Relaxed structures: CoFe

The outermost plane of Fe on both faces of a (100) film of CoFe was replaced by Mn, Ru or Pt. The film has 12 atoms in its cell. They relaxed, at the in-plane lattice that an earlier step gave it.

A (100) film of CoFe, about 8 Å thick, spin-polarized, relaxed in PBE:
12
Lattice="4.0042 0 0 0 4.0456 0 0 0 20.0609" pbc="T T F"
Fe 2.002 0 6.526
Co 0 2.023 6.617
Co 0 0 7.859
Fe 2.002 2.023 7.885
Fe 2.002 0 9.332
Co 0 2.023 9.344
Co 0 0 10.717
Fe 2.002 2.023 10.729
Fe 2.002 0 12.176
Co 0 2.023 12.202
Co 0 0 13.444
Fe 2.002 2.023 13.534

A (100) film of CoFe, about 8 Å thick, spin-polarized, relaxed in r2SCAN:
12
Lattice="4.0042 0 0 0 4.0456 0 0 0 20.0609" pbc="T T F"
Fe 2.002 0 6.521
Co 0 2.023 6.632
Co 0 0 7.874
Fe 2.002 2.023 7.89
Fe 2.002 0 9.338
Co 0 2.023 9.355
Co 0 0 10.706
Fe 2.002 2.023 10.723
Fe 2.002 0 12.171
Co 0 2.023 12.187
Co 0 0 13.429
Fe 2.002 2.023 13.54

A (100) film of CoFe, about 8 Å thick, with Mn for the outermost Fe, spin-polarized, relaxed in PBE:
12
Lattice="4.0042 0 0 0 4.0456 0 0 0 20.008" pbc="T T F"
Mn 2.002 0 6.274
Co 0 2.023 6.657
Co 0 0 7.83
Fe 2.002 2.023 7.891
Fe 2.002 0 9.275
Co 0 2.023 9.326
Co 0 0 10.682
Fe 2.002 2.023 10.733
Fe 2.002 0 12.117
Co 0 2.023 12.178
Co 0 0 13.351
Mn 2.002 2.023 13.734

A (100) film of CoFe, about 8 Å thick, with Ru for the outermost Fe, spin-polarized, relaxed in PBE:
12
Lattice="4.0042 0 0 0 4.0456 0 0 0 20.008" pbc="T T F"
Ru 2.002 0 6.41
Co 0 2.023 6.528
Co 0 0 7.841
Fe 2.002 2.023 7.848
Fe 2.002 0 9.312
Co 0 2.023 9.312
Co 0 0 10.696
Fe 2.002 2.023 10.696
Fe 2.002 0 12.16
Co 0 2.023 12.167
Co 0 0 13.48
Ru 2.002 2.023 13.598

A (100) film of CoFe, about 8 Å thick, with Pt for the outermost Fe, spin-polarized, relaxed in PBE:
12
Lattice="4.0042 0 0 0 4.0456 0 0 0 20.008" pbc="T T F"
Pt 2.002 0 6.294
Co 0 2.023 6.509
Fe 2.002 2.023 7.825
Co 0 0 7.897
Fe 2.002 0 9.309
Co 0 2.023 9.312
Co 0 0 10.696
Fe 2.002 2.023 10.699
Co 0 2.023 12.111
Fe 2.002 0 12.183
Co 0 0 13.499
Pt 2.002 2.023 13.714

A (100) film of CoFe, about 8 Å thick, with Pt for the outermost Fe, spin-polarized, relaxed in r2SCAN:
12
Lattice="4.0042 0 0 0 4.0456 0 0 0 20.008" pbc="T T F"
Pt 2.002 0 6.349
Co 0 2.023 6.514
Fe 2.002 2.023 7.82
Co 0 0 7.91
Fe 2.002 0 9.307
Co 0 2.023 9.299
Co 0 0 10.709
Fe 2.002 2.023 10.701
Co 0 2.023 12.098
Fe 2.002 0 12.188
Co 0 0 13.494
Pt 2.002 2.023 13.659
